Relaxed structures: HfAuAg

One point defect at a time was put into HfAuAg: Au vacancy; H interstitial; C interstitial. The perfect cell has 27 atoms. Its lattice was held, and the atoms relaxed.

A neutral Au vacancy in HfAuAg (I4mm), 27-atom cell, relaxed in r2SCAN:
{"group": "I4mm", "cell": {"a": 10.606, "c": 8.797}, "sites": [["Ag", "2a", 0, 0, 0.6694], ["Ag", "8c", 0.1607, 0.1607, 0.161], ["Ag", "8d", 0, 0.3371, 0.6586], ["Au", "8c", 0.1683, 0.1683, 0.4998], ["Au", "8d", 0, 0.3255, 0.9962], ["Hf", "2a", 0, 0, 0.3407], ["Hf", "8c", 0.1644, 0.1644, 0.8334], ["Hf", "8d", 0, 0.3321, 0.332]]}

A neutral Au vacancy in HfAuAg (I4mm), 27-atom cell, relaxed in PBEsol:
{"group": "I4mm", "cell": {"a": 10.531, "c": 8.726}, "sites": [["Ag", "2a", 0, 0, 0.666], ["Ag", "8c", 0.1621, 0.1621, 0.161], ["Ag", "8d", 0, 0.336, 0.6592], ["Au", "8c", 0.168, 0.168, 0.4995], ["Au", "8d", 0, 0.3269, 0.9972], ["Hf", "2a", 0, 0, 0.337], ["Hf", "8c", 0.1636, 0.1636, 0.8338], ["Hf", "8d", 0, 0.3324, 0.3321]]}

A neutral H interstitial in HfAuAg (I4mm), 27-atom cell, relaxed in r2SCAN:
{"group": "Imm2", "cell": {"a": 10.606, "b": 10.606, "c": 8.797}, "sites": [["Ag", "2b", 0, 0.5, 0.6617], ["Ag", "4c", 0.1916, 0, 0.1579], ["Ag", "4d", 0, 0.1505, 0.661], ["Ag", "8e", 0.1584, 0.3261, 0.1612], ["Au", "2b", 0, 0.5, 0.9965], ["Au", "4c", 0.1841, 0, 0.4999], ["Au", "4d", 0, 0.1545, 0.9967], ["Au", "8e", 0.1587, 0.3245, 0.4982], ["H", "2a", 0, 0, 0.2484], ["Hf", "2b", 0, 0.5, 0.333], ["Hf", "4c", 0.179, 0, 0.8339], ["Hf", "4d", 0, 0.1538, 0.335], ["Hf", "8e", 0.1618, 0.3261, 0.8336]]}

A neutral H interstitial in HfAuAg (I4mm), 27-atom cell, relaxed in PBEsol:
{"group": "Imm2", "cell": {"a": 10.531, "b": 10.531, "c": 8.726}, "sites": [["Ag", "2b", 0, 0.5, 0.6621], ["Ag", "4c", 0.1915, 0, 0.1585], ["Ag", "4d", 0, 0.1497, 0.6613], ["Ag", "8e", 0.1582, 0.3259, 0.1615], ["Au", "2b", 0, 0.5, 0.9971], ["Au", "4c", 0.1843, 0, 0.5001], ["Au", "4d", 0, 0.154, 0.9971], ["Au", "8e", 0.1584, 0.3243, 0.4989], ["H", "2a", 0, 0, 0.2402], ["Hf", "2b", 0, 0.5, 0.3332], ["Hf", "4c", 0.1796, 0, 0.8338], ["Hf", "4d", 0, 0.1534, 0.335], ["Hf", "8e", 0.1615, 0.3258, 0.8336]]}

A neutral C interstitial in HfAuAg (I4mm), 27-atom cell, relaxed in r2SCAN:
{"group": "Imm2", "cell": {"a": 10.606, "b": 10.606, "c": 8.797}, "sites": [["Ag", "2b", 0, 0.5, 0.6694], ["Ag", "4c", 0.2102, 0, 0.1669], ["Ag", "4d", 0, 0.1438, 0.6633], ["Ag", "8e", 0.1578, 0.3272, 0.1661], ["Au", "2b", 0, 0.5, 0.0006], ["Au", "4c", 0.1858, 0, 0.5023], ["Au", "4d", 0, 0.1609, 0.9931], ["Au", "8e", 0.1544, 0.3187, 0.5014], ["C", "2a", 0, 0, 0.1633], ["Hf", "2b", 0, 0.5, 0.3404], ["Hf", "4c", 0.1847, 0, 0.8378], ["Hf", "4d", 0, 0.146, 0.3272], ["Hf", "8e", 0.1602, 0.3217, 0.8389]]}

A neutral C interstitial in HfAuAg (I4mm), 27-atom cell, relaxed in PBEsol:
{"group": "Imm2", "cell": {"a": 10.531, "b": 10.531, "c": 8.726}, "sites": [["Ag", "2b", 0, 0.5, 0.669], ["Ag", "4c", 0.2089, 0, 0.167], ["Ag", "4d", 0, 0.1441, 0.6637], ["Ag", "8e", 0.1578, 0.3274, 0.1661], ["Au", "2b", 0, 0.5, 0.0008], ["Au", "4c", 0.1857, 0, 0.5031], ["Au", "4d", 0, 0.1613, 0.9939], ["Au", "8e", 0.1542, 0.3189, 0.5015], ["C", "2a", 0, 0, 0.1593], ["Hf", "2b", 0, 0.5, 0.34], ["Hf", "4c", 0.1838, 0, 0.8385], ["Hf", "4d", 0, 0.146, 0.3275], ["Hf", "8e", 0.1603, 0.3222, 0.8382]]}
